Computed properties of Sc8Sn4TeSe3 (R-3m)

Sc8Sn4TeSe3 was built from Sc2SiTe (R-3m) by replacing 75% of the Te by Se in an ordered pattern, then replacing Si by Sn.

We optimised the atoms and lattice with plane-wave r2SCAN in our DFT code, keeping the symmetry. For comparison we relaxed it with PBEsol (our DFT code), the machine-learned potential PET-OMat-S and the hybrid B1WC (VASP).

Computing times, on virtual CPUs of a shared AMD EPYC server
Method | k-points | One run
r2SCAN (our DFT code) | 5×5×5 | 72 s on 2 CPUs
PBEsol (our DFT code) | 5×5×5 | 74 s on 1 CPU
r2SCAN+SOC (our DFT code) | 5×5×5 | 77 s on 4 CPUs
HSE06 (VASP) | 3×3×3 | not given
B1WC (VASP) | 2×2×2 | not given
PET-OMat-S | n/a | under 1 s on 1 CPU
One run is the wall time to compute the 16-atom cell from scratch, at fixed geometry with those k-points, plus any analysis of its bands, orbitals and charges, which differs between methods. Semilocal runs correct the energies, forces and stresses of B1WC (VASP) for a coarse k-mesh, and a single run's time leaves them out.

B1WC is a global hybrid on the Wu-Cohen GGA, made for ferroelectric oxides.

The crystal is trigonal, R-3m (No. 166, hexagonal axes), with a = 8.043 Å, c = 20.336 Å. Its sites are Sn 3a (0, 0, 0), 9e (0, 1/2, 0); Sc 6c (0, 0, 0.2473), 18h (0.1625, 0.3249, 0.0841); Se 9d (0, 1/2, 1/2); Te 3b (0, 0, 1/2).

Property | r2SCAN | PBEsol | PET-OMat-S | B1WC
Formation energy (eV/atom) | −1.175 | −1.071 | −1.009 | n/a
Volume per atom (Å³) | 23.73 | 22.67 | 23.80 | 22.61
Bulk modulus (GPa) | 67 | 72 | 62 | n/a
Shear modulus (GPa) | 34 | 24 | 25 | n/a
Debye temperature from elasticity (K) | 293 | 249 | 256 | n/a
Highest TO phonon at Γ (cm⁻¹) | n/a | 265 | 244 | n/a

It has no band gap in r2SCAN. GAM in the program VASP has no result, as it relaxes the crystal to another structure.

At 0 K, PBEsol finds no imaginary vibration at the zone centre.